Trigonal La2NiSn from first principles

This crystal was built from La2CoSi (R3m) by replacing Si by Sn, then replacing Co by Ni.

Our DFT code relaxed the cell in r2SCAN, with our DFT code's soft PAW datasets, plane waves to 500 eV, Gaussian smearing of 0.1 eV. That geometry also served for PBEsol+SOC (VASP). A copy was also relaxed with the hybrid HSE06 (our DFT code) and PBEsol (our DFT code).

Computing times, on virtual CPUs of a shared AMD EPYC server
Method | k-points | One run
r2SCAN (our DFT code) | 10×10×10 | 65 s on 1 CPU
r2SCAN (VASP) | 10×10×10 | not given
PBEsol (our DFT code) | 10×10×10 | 46 s on 1 CPU
PBEsol+SOC (VASP) | 10×10×10 | not given
OFR2 (VASP) | 10×10×10 | not given
r2SCAN (our DFT code, second run) | 10×10×10 | 47 s on 1 CPU
HSE06 (our DFT code) | 8×8×8 | 61 s on 6 CPUs
RPA@r2SCAN (VASP) | n/a | not given
PBEsol+DMFT (w2dynamics) | 10×10×10 | not given
One run is the wall time to compute the 4-atom cell from scratch, at fixed geometry with those k-points, plus any analysis of its bands, orbitals and charges, which differs between methods. The RPA's time for a cell covers about twenty starts of its program, on the primitive cell and several k-meshes, which count as one run. DMFT's k-points and times are for primitive cells, which can have fewer atoms, and one run covers its bands and all the iterations of its loop.

The properties listed below are for a state with no moment on Ni. The Fermi velocity is from interpolated bands, which at times puts it 10 to 20% too low. HSE06 tends to make a metal's bands too wide and its moments too large, so a GGA is often nearer to measurement. The density of states is a broadened average over interpolated bands, and can be 20% or more from the value at the Fermi level itself.

Formation energy (eV/atom): r2SCAN gives −0.457, HSE06 gives −0.473, PBEsol gives −0.456
Volume per atom (Å³): r2SCAN gives 25.43, HSE06 gives 26.63, PBEsol gives 23.91
Density of states at E_F (states/eV per atom): r2SCAN gives 0.52, HSE06 gives 0.51, PBEsol gives 0.49, PBEsol+SOC gives 0.62
Highest phonon at Γ (cm⁻¹): r2SCAN gives 181, HSE06 gives 183, PBEsol gives 197
Mean Fermi velocity (10⁵ m/s): r2SCAN gives 3.4, HSE06 gives 3.4, PBEsol gives 3.4

It has no band gap in r2SCAN, and the states at the Fermi level are mainly La d and Ni d. It has none in HSE06 either. Local-orbital vdW-DF in the program SIESTA disagrees on the density of states at E_F, giving 0.87 states/eV per atom. Dynamical mean-field theory (PBEsol+DMFT in w2dynamics; U = 8.5 eV and J = 0.93 eV on Ni d; no 4f states) describes the paramagnet at 600 K. Such results depend on U and J. The paramagnet is a Fermi liquid. It has a mass enhancement of 1.1 and no large unscreened d moment.

At 0 K, r2SCAN finds no imaginary vibration at the zone centre. The RPA's numerical error is about 5 meV per atom in a crystal with a clear gap and 15 in one without, or at times three times that, so it doesn't resolve smaller differences. Its formation energies count from magnetic elements whose own energies can be 0.1 to 0.2 eV per atom off. In RPA@r2SCAN (VASP), at the r2SCAN geometry, this crystal's formation energy from the elements is −0.386 eV/atom.

The crystal is trigonal (R3m). Its primitive cell in POSCAR format:
La2NiSn
1.0
-2.787 -2.8096 -2.2848
0 0 -4.5696
4.9222 -3.0245 2.2848
Sn Ni La
1 1 2
Direct
0.2434 0.2434 0.7301
0.6008 0.6008 0.8025
0.0232 0.0232 0.0697
0.8045 0.8045 0.4134